Crystal record: AgCo2Al (P-6m2)

This crystal was built from AgCu2Al (P-6m2; itself made from Al by substitution) by replacing Cu by Co.

Structure relaxed by PBE in the program VASP. Relaxed separately: the machine-learned potential PET-OMat-S and PBEsol (GPAW).

Computing times, on virtual CPUs of a shared server
Method | k-points | One run
PBE (VASP) | 15×15×4 | not given
PBEsol (GPAW) | 15×15×4 | 83 s on 6 CPUs
PET-OMat-S | n/a | under 1 s on 1 CPU
One run is the wall time to compute the 4-atom cell from scratch, at fixed geometry with those k-points, plus any analysis of its bands, orbitals and charges, which differs between methods.

The density of states is a broadened average over interpolated bands, and can be 20% or more from the value at the Fermi level itself. The Fermi velocity is from interpolated bands, which at times puts it 10 to 20% too low. Bulk AgCo2Al was computed with parallel spins. At its relaxed geometry under PBE, the lower of two antiparallel starts ends within 15 meV per magnetic atom, so the true order is left open.

The crystal is hexagonal (P-6m2). Its primitive cell in extended XYZ format, in Å:
4
Lattice="2.7173 0 0 -1.3586 2.3532 0 0 0 8.3544" pbc="T T T"
Al 0 0 0
Co 0 1.569 1.903
Co 0 1.569 6.451
Ag 0 0 4.177

At 0 K, PET-OMat-S finds no imaginary vibration in a supercell of 64 atoms. In PBE it is unstable against its elements.

Property | PBE | PET-OMat-S | PBEsol
Formation energy (eV/atom) | 0.092 | 0.093 | n/a
Spin moment per atom (μB) | 0.51 | n/a | 0.43
Volume per atom (Å³) | 13.36 | 13.36 | 12.76
Bulk modulus (GPa) | n/a | 129 | n/a
Density of states at E_F (states/eV per atom) | 0.99 | n/a | 1.18
Mean Fermi velocity (10⁵ m/s) | 2.3 | n/a | 2.2

It has no band gap in PBE, and the states at the Fermi level are mainly Co d.